Relaxed structures: Zr3MoRu2Si3

In Zr3MoRu2Si3, one Zr atom in 9 (site 1 of 2) was replaced by Nb, Hf or Ta. All runs used one cell of 27 atoms, in which the atoms and the lattice relaxed.

Zr3MoRu2Si3 (Cm), relaxed in r2SCAN:
{"group": "Cm", "cell": {"a": 6.963, "b": 11.869, "c": 3.504, "beta": 90.01}, "sites": [["Mo", "2a", 0.2483, 0, 0.0002], ["Ru", "4b", 0.3745, 0.3754, 0.9999], ["Si", "2a", 0.4929, 0.5, 0.5], ["Si", "4b", 0.0021, 0.3319, 0], ["Zr", "2a", 0.0907, 0.5, 0.4999], ["Zr", "4b", 0.2075, 0.2018, 0.5001]]}

Zr3MoRu2Si3 (Cm), relaxed in PBEsol:
{"group": "Cm", "cell": {"a": 6.912, "b": 11.781, "c": 3.49, "beta": 90.01}, "sites": [["Mo", "2a", 0.2484, 0, 0.0004], ["Ru", "4b", 0.3745, 0.3752, 0.9999], ["Si", "2a", 0.4925, 0.5, 0.5001], ["Si", "4b", 0.0022, 0.332, 0.9999], ["Zr", "2a", 0.0907, 0.5, 0.4999], ["Zr", "4b", 0.2076, 0.2022, 0.5001]]}

Zr3MoRu2Si3 (Cm), relaxed in r2SCAN+SOC:
{"group": "Cm", "cell": {"a": 6.965, "b": 11.876, "c": 3.501, "beta": 90.0}, "sites": [["Mo", "2a", 0.2484, 0, 0.0002], ["Ru", "4b", 0.3745, 0.3754, 0.9999], ["Si", "2a", 0.4931, 0.5, 0.5], ["Si", "4b", 0.002, 0.3319, 0.9999], ["Zr", "2a", 0.0907, 0.5, 0.5], ["Zr", "4b", 0.2074, 0.2019, 0.5001]]}

Zr3MoRu2Si3 (Cm), relaxed in HSE06:
{"group": "Cm", "cell": {"a": 6.968, "b": 11.888, "c": 3.446, "beta": 90.0}, "sites": [["Mo", "2a", 0.2489, 0, 0], ["Ru", "4b", 0.3739, 0.3753, 0.9999], ["Si", "2a", 0.4945, 0.5, 0.5], ["Si", "4b", 0.0019, 0.3318, 0.0001], ["Zr", "2a", 0.0911, 0.5, 0.5], ["Zr", "4b", 0.2069, 0.2005, 0.5]]}

Zr3MoRu2Si3 (Cm), relaxed in HSEsol:
{"group": "Cm", "cell": {"a": 6.929, "b": 11.821, "c": 3.423, "beta": 90.0}, "sites": [["Mo", "2a", 0.2489, 0, 0], ["Ru", "4b", 0.3738, 0.3752, 0.9999], ["Si", "2a", 0.4943, 0.5, 0.5], ["Si", "4b", 0.0021, 0.3317, 0.0001], ["Zr", "2a", 0.0912, 0.5, 0.5], ["Zr", "4b", 0.2069, 0.2005, 0.5]]}

Nb substituting for Zr (site 1 of 2) in Zr3MoRu2Si3 (Cm), 1 in 9, relaxed in r2SCAN:
27
Lattice="-3.5201 -5.9011 -3.4736 3.5201 -5.8868 3.4493 -3.5201 0.0143 6.9228" pbc="T T T"
Zr -1.748 -5.908 -0.642
Si -0.043 -3.883 -0.037
Ru 0.058 -10.32 0.843
Ru -0.029 -1.473 0.858
Mo -3.512 -5.89 1.732
Mo 0.019 -5.906 1.74
Zr -1.75 -8.267 2.008
Nb 1.757 -8.224 2.003
Zr -1.775 -3.49 2.025
Zr 1.763 -3.5 2.007
Si -3.513 -9.795 3.425
Si 0.036 -9.78 3.395
Si 0.005 -1.979 3.441
Si -5.281 -5.945 3.499
Si -1.76 -5.855 3.512
Si 1.761 -5.886 3.522
Ru -3.484 -7.353 4.32
Ru -0.009 -7.353 4.307
Ru -3.589 -4.415 4.322
Ru 0.012 -4.42 4.315
Zr -1.749 -9.412 5.466
Zr -1.767 -2.393 5.465
Zr -1.773 -5.859 6.281
Zr 1.762 -5.882 6.294
Si -3.487 -7.879 6.91
Si -0.038 -7.862 6.907
Mo -0.027 -5.904 8.662

Nb substituting for Zr (site 1 of 2) in Zr3MoRu2Si3 (Cm), 1 in 9, relaxed in PBEsol:
27
Lattice="-3.5023 -5.8615 -3.4491 3.5023 -5.8477 3.4257 -3.5024 0.0138 6.8749" pbc="T T T"
Zr -1.74 -5.87 -0.635
Si -0.044 -3.86 -0.035
Ru 0.065 -10.249 0.838
Ru -0.038 -1.466 0.853
Mo -3.495 -5.852 1.72
Mo 0.017 -5.864 1.727
Zr -1.738 -8.215 1.993
Nb 1.748 -8.171 1.993
Zr -1.767 -3.466 2.012
Zr 1.754 -3.47 1.99
Si -3.494 -9.73 3.4
Si 0.036 -9.718 3.372
Si 0.004 -1.966 3.417
Si -5.255 -5.915 3.477
Si -1.752 -5.814 3.489
Si 1.753 -5.837 3.497
Ru -3.46 -7.308 4.29
Ru -0.005 -7.305 4.277
Ru -3.577 -4.385 4.293
Ru 0.011 -4.385 4.287
Zr -1.739 -9.351 5.428
Zr -1.761 -2.382 5.426
Zr -1.764 -5.818 6.24
Zr 1.753 -5.843 6.251
Si -3.468 -7.825 6.86
Si -0.039 -7.808 6.858
Mo -0.025 -5.862 8.601

Nb substituting for Zr (site 1 of 2) in Zr3MoRu2Si3 (Cm), 1 in 9, relaxed in HSE06:
27
Lattice="-3.48 -5.898 -3.4687 3.4797 -5.883 3.4434 -3.4798 0.0148 6.912" pbc="T T T"
Zr -1.73 -5.907 -0.645
Si -0.044 -3.88 -0.036
Ru 0.049 -10.314 0.842
Ru -0.02 -1.471 0.859
Mo -3.474 -5.886 1.725
Mo 0.019 -5.905 1.733
Zr -1.73 -8.252 2.012
Nb 1.737 -8.208 1.998
Zr -1.753 -3.494 2.027
Zr 1.743 -3.511 2.008
Si -3.473 -9.791 3.419
Si 0.037 -9.773 3.391
Si 0.007 -1.979 3.438
Si -5.222 -5.932 3.486
Si 1.742 -5.891 3.511
Si -1.742 -5.85 3.5
Ru -3.448 -7.347 4.314
Ru -0.014 -7.348 4.302
Ru -3.551 -4.411 4.317
Ru 0.022 -4.418 4.309
Zr -1.729 -9.412 5.458
Zr -1.745 -2.381 5.463
Zr -1.753 -5.854 6.265
Zr 1.743 -5.88 6.28
Si -3.45 -7.873 6.9
Si -0.036 -7.858 6.898
Mo -0.026 -5.903 8.643

Nb substituting for Zr (site 1 of 2) in Zr3MoRu2Si3 (Cm), 1 in 9, relaxed in HSEsol:
27
Lattice="-3.4577 -5.8642 -3.4487 3.4574 -5.8497 3.4243 -3.4574 0.0143 6.8729" pbc="T T T"
Zr -1.719 -5.874 -0.642
Si -0.044 -3.859 -0.036
Ru 0.051 -10.254 0.839
Ru -0.025 -1.464 0.854
Mo -3.451 -5.853 1.715
Mo 0.018 -5.871 1.723
Zr -1.718 -8.205 2
Nb 1.725 -8.161 1.989
Zr -1.742 -3.476 2.017
Zr 1.732 -3.489 1.995
Si -3.45 -9.734 3.4
Si 0.037 -9.718 3.372
Si 0.007 -1.968 3.418
Si -5.188 -5.903 3.469
Si 1.731 -5.853 3.491
Si -1.73 -5.816 3.482
Ru -3.423 -7.307 4.29
Ru -0.011 -7.307 4.278
Ru -3.53 -4.386 4.293
Ru 0.021 -4.391 4.286
Zr -1.718 -9.36 5.428
Zr -1.735 -2.368 5.432
Zr -1.742 -5.82 6.229
Zr 1.732 -5.847 6.244
Si -3.427 -7.829 6.86
Si -0.037 -7.813 6.858
Mo -0.025 -5.869 8.595

Hf substituting for Zr (site 1 of 2) in Zr3MoRu2Si3 (Cm), 1 in 9, relaxed in r2SCAN:
27
Lattice="-3.4993 -5.9288 -3.478 3.4994 -5.9299 3.4797 -3.4999 -0.001 6.9582" pbc="T T T"
Zr -1.747 -5.937 -0.63
Ru 0.029 -10.377 0.878
Ru -0.017 -1.482 0.87
Mo -3.499 -5.931 1.752
Mo 0.001 -5.931 1.753
Zr -1.742 -8.321 2.038
Hf 1.749 -8.311 2.045
Zr -1.755 -3.535 2.041
Zr 1.751 -3.533 2.032
Si -3.497 -9.863 3.462
Si 0.01 -9.864 3.46
Si -5.252 -5.948 3.525
Si -1.752 -5.923 3.534
Si 1.754 -5.919 3.528
Si 0.001 -1.998 3.468
Ru 0.012 -7.409 4.348
Ru -3.494 -7.408 4.354
Ru 0.002 -4.453 4.353
Ru -3.53 -4.447 4.356
Zr -1.747 -9.47 5.511
Zr -1.757 -2.401 5.511
Zr -1.752 -5.926 6.329
Zr 1.751 -5.932 6.328
Si -3.512 -3.933 6.943
Si -3.488 -7.928 6.95
Si -0.012 -7.923 6.95
Mo -0.005 -5.932 8.708

Hf substituting for Zr (site 1 of 2) in Zr3MoRu2Si3 (Cm), 1 in 9, relaxed in PBEsol:
27
Lattice="-3.488 -5.8846 -3.4525 3.488 -5.8854 3.4539 -3.4887 -0.0008 6.9071" pbc="T T T"
Zr -1.742 -5.892 -0.624
Ru 0.032 -10.297 0.871
Ru -0.021 -1.472 0.864
Mo -3.489 -5.888 1.739
Mo 0.001 -5.885 1.74
Zr -1.737 -8.265 2.02
Hf 1.743 -8.252 2.029
Zr -1.75 -3.505 2.025
Zr 1.745 -3.498 2.013
Si -3.485 -9.791 3.436
Si 0.008 -9.792 3.435
Si 0 -1.982 3.441
Si -5.235 -5.91 3.504
Si -1.747 -5.879 3.511
Si 1.749 -5.866 3.506
Ru -3.48 -7.356 4.322
Ru 0.013 -7.354 4.316
Ru -3.519 -4.413 4.324
Ru -0.002 -4.416 4.321
Zr -1.741 -9.396 5.47
Zr -1.752 -2.389 5.468
Zr -1.746 -5.882 6.283
Zr 1.745 -5.888 6.282
Si -3.477 -7.867 6.897
Si -0.011 -7.863 6.897
Si -3.5 -3.905 6.892
Mo -0.004 -5.886 8.644

Hf substituting for Zr (site 1 of 2) in Zr3MoRu2Si3 (Cm), 1 in 9, relaxed in HSE06:
27
Lattice="-3.4431 -5.9399 -3.4822 3.4431 -5.9411 3.4841 -3.4432 -0.0011 6.9665" pbc="T T T"
Zr -1.721 -5.946 -0.633
Ru 0.016 -10.395 0.883
Ru -0.009 -1.484 0.876
Mo -3.443 -5.942 1.751
Mo 0.002 -5.942 1.75
Zr -1.716 -8.323 2.043
Hf 1.722 -8.315 2.049
Zr -1.723 -3.56 2.046
Zr 1.722 -3.557 2.04
Si -3.443 -9.881 3.468
Si 0.006 -9.883 3.469
Si -5.167 -5.947 3.519
Si -1.723 -5.942 3.525
Si 1.725 -5.935 3.521
Si -3.45 -1.999 3.472
Si 0 -2.002 3.473
Ru -3.445 -7.422 4.363
Ru 0.012 -7.424 4.359
Ru -3.459 -4.456 4.365
Ru 0 -4.461 4.363
Zr -1.721 -9.5 5.521
Zr -1.727 -2.384 5.524
Zr -1.723 -5.941 6.333
Zr 1.722 -5.943 6.334
Si -3.437 -7.942 6.957
Si -3.45 -3.942 6.953
Mo -0.002 -5.942 8.714

Hf substituting for Zr (site 1 of 2) in Zr3MoRu2Si3 (Cm), 1 in 9, relaxed in HSEsol:
27
Lattice="-3.4188 -5.9064 -3.4626 3.4188 -5.9075 3.4644 -3.419 -0.0011 6.9272" pbc="T T T"
Zr -1.708 -5.913 -0.63
Ru 0.015 -10.335 0.879
Ru -0.007 -1.477 0.872
Mo -3.419 -5.907 1.74
Mo 0.002 -5.909 1.74
Zr -1.705 -8.275 2.032
Hf 1.71 -8.267 2.037
Zr -1.711 -3.541 2.036
Zr 1.71 -3.539 2.03
Si -3.419 -9.825 3.447
Si 0.007 -9.826 3.448
Si -5.131 -5.91 3.5
Si -1.71 -5.91 3.507
Si 1.714 -5.903 3.503
Si -3.426 -1.989 3.452
Si 0 -1.991 3.453
Ru -3.424 -7.381 4.339
Ru 0.013 -7.384 4.335
Ru -3.434 -4.429 4.341
Ru 0.001 -4.434 4.339
Zr -1.709 -9.446 5.489
Zr -1.715 -2.37 5.494
Zr -1.711 -5.907 6.296
Zr 1.71 -5.909 6.297
Si -3.413 -7.898 6.917
Si -3.426 -3.919 6.912
Mo -0.003 -5.909 8.664

Ta substituting for Zr (site 1 of 2) in Zr3MoRu2Si3 (Cm), 1 in 9, relaxed in r2SCAN:
27
Lattice="-3.5194 -5.894 -3.4683 3.5201 -5.8841 3.4507 -3.52 0.0105 6.9193" pbc="T T T"
Zr -1.747 -5.915 -0.633
Si -0.052 -3.882 -0.033
Ru 0.1 -10.303 0.853
Ru -0.081 -1.473 0.85
Mo -3.514 -5.891 1.738
Mo 0.024 -5.904 1.74
Zr -1.742 -8.271 2.004
Ta 1.759 -8.206 2.017
Zr -1.781 -3.499 2.033
Zr 1.761 -3.479 1.995
Si -3.511 -9.784 3.427
Si 0.044 -9.779 3.396
Si -0.002 -1.983 3.442
Si -5.283 -5.971 3.508
Si -1.758 -5.867 3.511
Si 1.763 -5.831 3.521
Ru -3.467 -7.352 4.323
Ru 0.027 -7.351 4.301
Ru -3.604 -4.411 4.327
Ru -0.012 -4.417 4.316
Zr -1.741 -9.413 5.465
Zr -1.775 -2.398 5.465
Zr -1.772 -5.855 6.281
Zr 1.76 -5.88 6.295
Si -3.475 -7.879 6.909
Si -0.042 -7.857 6.911
Mo -0.029 -5.899 8.662

Ta substituting for Zr (site 1 of 2) in Zr3MoRu2Si3 (Cm), 1 in 9, relaxed in PBEsol:
27
Lattice="-3.5032 -5.8547 -3.4438 3.5041 -5.846 3.428 -3.5041 0.0095 6.8723" pbc="T T T"
Zr -1.739 -5.878 -0.626
Si -0.052 -3.862 -0.031
Ru 0.112 -10.233 0.849
Ru -0.091 -1.465 0.845
Mo -3.499 -5.855 1.726
Mo 0.023 -5.863 1.729
Zr -1.733 -8.223 1.988
Ta 1.751 -8.152 2.008
Zr -1.774 -3.477 2.02
Zr 1.753 -3.448 1.978
Si -3.494 -9.721 3.404
Si 0.044 -9.719 3.375
Si -0.005 -1.969 3.418
Si -5.258 -5.943 3.489
Si -1.751 -5.833 3.488
Si 1.756 -5.773 3.503
Ru -3.446 -7.309 4.295
Ru 0.033 -7.304 4.272
Ru -3.588 -4.383 4.297
Ru -0.024 -4.383 4.289
Zr -1.732 -9.352 5.428
Zr -1.77 -2.388 5.427
Zr -1.764 -5.817 6.241
Zr 1.752 -5.841 6.255
Si -3.458 -7.827 6.859
Si -0.041 -7.805 6.861
Mo -0.028 -5.858 8.604

Ta substituting for Zr (site 1 of 2) in Zr3MoRu2Si3 (Cm), 1 in 9, relaxed in r2SCAN+SOC:
27
Lattice="-3.5164 -5.8968 -3.4684 3.5173 -5.8876 3.4519 -3.5174 0.0099 6.9208" pbc="T T T"
Zr -1.745 -5.921 -0.631
Si -0.054 -3.884 -0.033
Ru -0.098 -1.474 0.85
Ru 0.115 -10.306 0.854
Mo -3.512 -5.897 1.739
Mo 0.024 -5.907 1.74
Zr -1.739 -8.278 2.002
Ta 1.757 -8.206 2.02
Zr -1.782 -3.503 2.035
Zr 1.759 -3.477 1.993
Si -3.506 -9.789 3.428
Si 0.046 -9.786 3.396
Si -0.004 -1.984 3.442
Si -5.278 -5.985 3.513
Si -1.757 -5.873 3.508
Si 1.76 -5.82 3.522
Ru -3.453 -7.359 4.325
Ru 0.032 -7.357 4.303
Ru -3.605 -4.413 4.329
Ru -0.023 -4.417 4.318
Zr -1.737 -9.423 5.467
Zr -1.776 -2.4 5.467
Zr -1.77 -5.857 6.284
Zr 1.758 -5.883 6.298
Si -3.468 -7.884 6.91
Si -0.043 -7.861 6.915
Mo -0.029 -5.902 8.665

Ta substituting for Zr (site 1 of 2) in Zr3MoRu2Si3 (Cm), 1 in 9, relaxed in HSE06:
27
Lattice="-3.4817 -5.891 -3.4633 3.4823 -5.8812 3.4462 -3.4819 0.0102 6.9094" pbc="T T T"
Zr -1.729 -5.915 -0.637
Si -0.052 -3.882 -0.032
Ru 0.098 -10.298 0.853
Ru -0.088 -1.47 0.85
Mo -3.476 -5.889 1.732
Mo 0.024 -5.902 1.733
Zr -1.723 -8.261 2.003
Ta 1.739 -8.19 2.015
Zr -1.761 -3.506 2.035
Zr 1.74 -3.485 1.995
Si -3.472 -9.778 3.425
Si 0.043 -9.776 3.395
Si -0.004 -1.981 3.439
Si -5.225 -5.966 3.503
Si -1.739 -5.871 3.497
Si 1.742 -5.823 3.513
Ru -3.422 -7.346 4.319
Ru 0.028 -7.347 4.298
Ru -3.556 -4.409 4.322
Ru -0.022 -4.416 4.311
Zr -1.721 -9.417 5.461
Zr -1.756 -2.386 5.466
Zr -1.751 -5.853 6.268
Zr 1.741 -5.876 6.282
Si -3.44 -7.875 6.897
Si -0.037 -7.853 6.903
Mo -0.027 -5.897 8.647

Ta substituting for Zr (site 1 of 2) in Zr3MoRu2Si3 (Cm), 1 in 9, relaxed in HSEsol:
27
Lattice="-3.4595 -5.8576 -3.4445 3.4602 -5.8474 3.4264 -3.4598 0.0109 6.8709" pbc="T T T"
Zr -1.718 -5.882 -0.634
Si -0.052 -3.859 -0.032
Ru 0.101 -10.239 0.848
Ru -0.093 -1.462 0.845
Mo -3.455 -5.856 1.721
Mo 0.023 -5.868 1.722
Zr -1.712 -8.215 1.99
Ta 1.729 -8.142 2.004
Zr -1.751 -3.487 2.024
Zr 1.73 -3.462 1.982
Si -3.45 -9.721 3.405
Si 0.043 -9.72 3.373
Si -0.006 -1.969 3.418
Si -5.19 -5.936 3.486
Si -1.726 -5.84 3.476
Si 1.729 -5.783 3.494
Ru -3.397 -7.306 4.295
Ru 0.029 -7.306 4.274
Ru -3.53 -4.384 4.298
Ru -0.026 -4.388 4.288
Zr -1.709 -9.365 5.43
Zr -1.746 -2.371 5.436
Zr -1.74 -5.817 6.232
Zr 1.729 -5.841 6.246
Si -3.416 -7.83 6.857
Si -0.037 -7.807 6.862
Mo -0.026 -5.862 8.599
